Relaxed structures: Li2PdH4

Films of Li2PdH4 with (101) faces were cut to different thicknesses. Each has the bulk's composition, and bare surfaces. Indices refer to the conventional cell of the ordered crystal (I4/mmm). The in-plane lattice was held at the bulk's, and all atoms relaxed.

The (101) surface of Li2PdH4 (I4/mmm), 3.7 Å film, relaxed in PBE (GPAW):
7
Lattice="4.4427 0.0004 0 -1.805 4.0595 0 0 0 14.8394" pbc="T T F"
H 1.8 0.331 6.52
H 3.067 2.28 6.52
Li 3.964 0.311 6.743
Pd 1.806 1.714 7.42
Li -0.353 3.116 8.096
H 0.544 1.147 8.32
H 1.811 3.096 8.32

The (101) surface of Li2PdH4 (I4/mmm), 7.4 Å film, relaxed in PBE (GPAW):
14
Lattice="4.4427 0.0004 0 -1.805 4.0595 0 0 0 18.5183" pbc="T T F"
H 1.791 0.345 6.509
H 3.05 2.283 6.509
Li 3.952 0.319 6.72
Pd 1.784 1.728 7.396
H 0.527 1.149 8.299
H 1.802 3.111 8.299
Li -0.426 3.164 8.34
H -0.828 2.029 10.22
Li 1.4 1.977 10.178
H 0.447 3.991 10.22
Pd -0.81 3.413 11.122
Li 3.27 0.763 11.798
H 0.988 0.736 12.01
H 2.366 2.858 12.01

The (101) surface of Li2PdH4 (I4/mmm), 11.0 Å film, relaxed in PBE (GPAW):
21
Lattice="4.4427 0.0004 0 -1.805 4.0595 0 0 0 22.1971" pbc="T T F"
H 1.792 0.344 6.496
H 3.051 2.282 6.496
Li 3.952 0.319 6.706
Pd 1.783 1.728 7.382
H 0.525 1.151 8.283
H 1.8 3.113 8.283
Li -0.424 3.162 8.323
H -0.837 2.044 10.208
Li 1.396 1.979 10.162
H 0.43 3.994 10.208
Pd -0.832 3.427 11.099
H 0.978 0.751 11.99
Li 3.188 0.816 12.036
H 2.349 2.861 11.99
H -0.383 1.644 13.914
Li -1.239 3.692 13.875
H 0.98 3.742 13.914
Pd 2.801 1.067 14.815
Li 0.633 2.476 15.491
H 1.533 0.513 15.702
H 2.792 2.451 15.702

The (101) surface of Li2PdH4 (I4/mmm), 14.7 Å film, relaxed in PBE (GPAW):
28
Lattice="4.4427 0.0004 0 -1.805 4.0595 0 0 0 25.876" pbc="T T F"
H 1.793 0.344 6.481
H 3.052 2.282 6.481
Li 3.953 0.319 6.691
Pd 1.784 1.728 7.367
H 0.526 1.15 8.268
H 1.801 3.112 8.268
Li -0.423 3.162 8.308
Li 1.397 1.979 10.147
H -0.835 2.043 10.194
H 0.432 3.993 10.194
Pd -0.831 3.427 11.084
H 0.978 0.752 11.974
Li 3.191 0.813 12.017
H 2.348 2.861 11.974
H -0.401 1.647 13.902
Li -1.244 3.695 13.859
H 0.97 3.757 13.902
Pd 2.779 1.082 14.792
H 1.516 0.516 15.682
Li 0.55 2.529 15.729
H 2.782 2.465 15.682
Li 2.37 1.347 17.568
H 0.147 1.396 17.608
H 1.421 3.358 17.608
Pd 0.163 2.781 18.509
Li 4.242 0.131 19.185
H 1.959 0.105 19.395
H 3.338 2.227 19.395
